Relaxed structures: LaRh2GaGe

One point defect at a time was put into LaRh2GaGe: Ga-on-Ge antisite; Ge-on-Rh antisite; La vacancy. The perfect cell has 25 atoms. Its lattice was held, and the atoms relaxed.

A neutral Ga-on-Ge antisite in LaRh2GaGe (I4mm), 25-atom cell, relaxed in r2SCAN:
{"group": "I4", "cell": {"a": 9.488, "c": 10.426}, "sites": [["Ga", "2a", 0, 0, 0.5686], ["Ga", "2a", 0, 0, 0.8296], ["Ga", "8c", 0.1003, 0.6993, 0.3312], ["Ge", "8c", 0.1004, 0.7, 0.0694], ["La", "2a", 0, 0, 0.2015], ["La", "8c", 0.1005, 0.6998, 0.6991], ["Rh", "4b", 0, 0.5, 0.453], ["Rh", "8c", 0.0992, 0.1998, 0.9533], ["Rh", "8c", 0.101, 0.2017, 0.451]]}

A neutral Ga-on-Ge antisite in LaRh2GaGe (I4mm), 25-atom cell, relaxed in PBEsol:
{"group": "I4", "cell": {"a": 9.397, "c": 10.353}, "sites": [["Ga", "2a", 0, 0, 0.5717], ["Ga", "2a", 0, 0, 0.8273], ["Ga", "8c", 0.1004, 0.6992, 0.3286], ["Ge", "8c", 0.1007, 0.6999, 0.0714], ["La", "2a", 0, 0, 0.2014], ["La", "8c", 0.1005, 0.6998, 0.6993], ["Rh", "4b", 0, 0.5, 0.4531], ["Rh", "8c", 0.0992, 0.1998, 0.9534], ["Rh", "8c", 0.1008, 0.2013, 0.451]]}

A neutral Ge-on-Rh antisite in LaRh2GaGe (I4mm), 25-atom cell, relaxed in r2SCAN:
25
Lattice="6.365 2.1217 -5.2128 2.1217 -6.365 -5.2128 -6.365 -2.1217 -5.2128" pbc="T T T"
La 2.107 -6.366 -15.61
Rh -0.025 -6.391 -13.047
Ge 2.122 -4.243 -12.991
La 4.255 -4.25 -10.437
La -0.012 -4.236 -10.437
Ge -2.068 -6.359 -9.084
Ge 2.1 -6.357 -9.092
Ge -2.122 -2.122 -9.07
Ge 2.144 -2.13 -9.092
Ge 6.311 -2.128 -9.084
Rh 2.122 -4.243 -7.861
Rh 0.025 -2.125 -7.879
Rh 2.161 -0.02 -7.859
Rh 0.002 -6.339 -7.827
Rh -2.096 -4.217 -7.835
Rh 4.242 -2.148 -7.827
Ga 4.224 -4.266 -6.563
Ga 0.019 -4.221 -6.563
Ga 4.243 0 -6.56
Ga -4.259 -4.159 -6.546
Ga 0.016 -0.085 -6.546
La -2.122 -2.122 -5.214
La 2.137 -2.12 -5.185
Rh 2.097 0.003 -2.666
Rh -0.04 -2.102 -2.646

A neutral Ge-on-Rh antisite in LaRh2GaGe (I4mm), 25-atom cell, relaxed in PBEsol:
25
Lattice="6.3039 2.1013 -5.1763 2.1013 -6.3039 -5.1763 -6.3039 -2.1013 -5.1763" pbc="T T T"
La 2.085 -6.305 -15.511
Rh -0.017 -6.322 -12.963
Ge 2.101 -4.203 -12.902
La -0.01 -4.194 -10.355
La 4.213 -4.211 -10.355
Ge -2.047 -6.299 -9.055
Ge 6.249 -2.106 -9.055
Ge 2.079 -6.299 -9.04
Ge -2.101 -2.101 -9.03
Ge 2.124 -2.106 -9.04
Rh -0.004 -6.283 -7.774
Rh -2.085 -4.184 -7.787
Rh 2.101 -4.203 -7.805
Rh 0.02 -2.101 -7.822
Rh 4.207 -2.123 -7.774
Rh 2.132 -0.011 -7.801
Ga 0.013 -4.18 -6.497
Ga 4.189 -4.225 -6.497
Ga -4.216 -4.119 -6.469
Ga 0.014 -0.083 -6.469
Ga 4.203 0 -6.489
La -2.101 -2.101 -5.179
La 2.118 -2.101 -5.158
Rh -0.031 -2.09 -2.624
Rh 2.081 0 -2.646

A neutral La vacancy in LaRh2GaGe (I4mm), 25-atom cell, relaxed in r2SCAN:
{"group": "I4", "cell": {"a": 9.488, "c": 10.426}, "sites": [["Ga", "2a", 0, 0, 0.2297], ["Ga", "8c", 0.0982, 0.706, 0.7315], ["Ge", "2a", 0, 0, 0.9698], ["Ge", "8c", 0.0977, 0.7046, 0.4677], ["La", "8c", 0.1008, 0.6957, 0.0988], ["Rh", "4b", 0, 0.5, 0.3521], ["Rh", "8c", 0.1002, 0.201, 0.8581], ["Rh", "8c", 0.1005, 0.2002, 0.3485]]}

A neutral La vacancy in LaRh2GaGe (I4mm), 25-atom cell, relaxed in PBEsol:
{"group": "I4", "cell": {"a": 9.397, "c": 10.353}, "sites": [["Ga", "2a", 0, 0, 0.2273], ["Ga", "8c", 0.0979, 0.7066, 0.7288], ["Ge", "2a", 0, 0, 0.972], ["Ge", "8c", 0.0972, 0.7051, 0.4701], ["La", "8c", 0.0997, 0.6961, 0.0989], ["Rh", "4b", 0, 0.5, 0.3522], ["Rh", "8c", 0.1003, 0.2013, 0.8585], ["Rh", "8c", 0.1007, 0.2005, 0.3482]]}
